Relaxed structures: ScSeS

Films of ScSeS were cut with (001) or (110) faces. Each has the bulk's composition, and bare surfaces. Indices refer to the conventional cell of the ordered crystal (C2/m). The in-plane lattice was held at the bulk's, and all atoms relaxed.

The (110) surface of ScSeS (C2/m), 14.5 Å film, relaxed in HSE06:
24
Lattice="5.1501 -0.1359 0 -0.9309 7.2556 0 0 0 26.1857" pbc="T T F"
S 3.454 2.701 6.394
Sc 0.937 1.95 6.746
Se 3.953 6.766 7.571
Se 1.121 7.161 7.871
S 0.917 3.369 8.734
Sc 3.515 3.553 8.737
Sc 0.865 1.055 10.017
S 3.482 1.533 10.245
Se 3.152 5.049 11.013
Se 0.189 6.013 11.398
S 0.901 2.402 12.314
Sc 3.478 2.697 12.465
Sc 0.849 0.262 13.721
S 3.426 0.556 13.872
Se 3.207 4.2 14.788
Se 0.244 5.165 15.173
S 0.844 1.425 15.941
Sc 3.462 1.903 16.168
Sc -0.119 6.661 17.449
S 2.479 6.845 17.452
Se 2.275 3.052 18.314
Se 4.593 3.312 18.615
Sc 3.39 1.008 19.44
S 0.873 0.257 19.791

The (110) surface of ScSeS (C2/m), 14.5 Å film, relaxed in PBEsol:
24
Lattice="5.0746 0 0 -0.7327 7.0029 0 0 0 26.1857" pbc="T T F"
S 3.342 2.584 6.501
Sc 0.892 1.817 6.86
Se 4.012 6.47 7.642
Se 1.301 6.801 8.07
Sc 3.395 3.756 8.711
S 0.851 3.301 8.763
Sc 0.895 1.096 10.161
S 3.464 1.682 10.213
Se 2.803 5.111 11.071
Se 0.107 5.679 11.406
S 0.911 2.34 12.39
Sc 3.435 2.809 12.416
Sc 0.907 0.166 13.77
S 3.431 0.635 13.795
Se 3.502 4.3 14.779
Se 0.807 4.867 15.114
S 0.878 1.294 15.973
Sc 3.447 1.879 16.025
S 2.758 6.678 17.423
Sc 0.214 6.222 17.474
Se 2.309 3.177 18.115
Se 4.672 3.508 18.544
Sc 3.45 1.158 19.326
S 1 0.392 19.685

The (110) surface of ScSeS (C2/m), 14.5 Å film, relaxed in r2SCAN:
24
Lattice="5.1519 -0.0851 0 -0.8613 7.1961 0 0 0 26.1857" pbc="T T F"
S 3.395 2.559 6.384
Sc 0.905 1.806 6.756
Se 3.948 6.526 7.49
Se 1.103 6.973 7.973
Sc 3.493 3.685 8.617
S 0.891 3.334 8.671
Sc 0.896 1.115 10.112
S 3.508 1.604 10.173
Se 3.078 5.092 11.003
Se 0.147 5.948 11.424
S 0.914 2.415 12.362
Sc 3.477 2.746 12.404
Sc 0.881 0.233 13.782
S 3.444 0.565 13.824
Se 3.35 4.228 14.762
Se 0.419 5.083 15.182
S 0.851 1.375 16.012
Sc 3.462 1.865 16.074
S 2.606 6.842 17.515
Sc 0.004 6.491 17.568
Se 2.394 3.203 18.213
Se 4.701 3.565 18.696
Sc 3.453 1.173 19.43
S 0.963 0.421 19.802
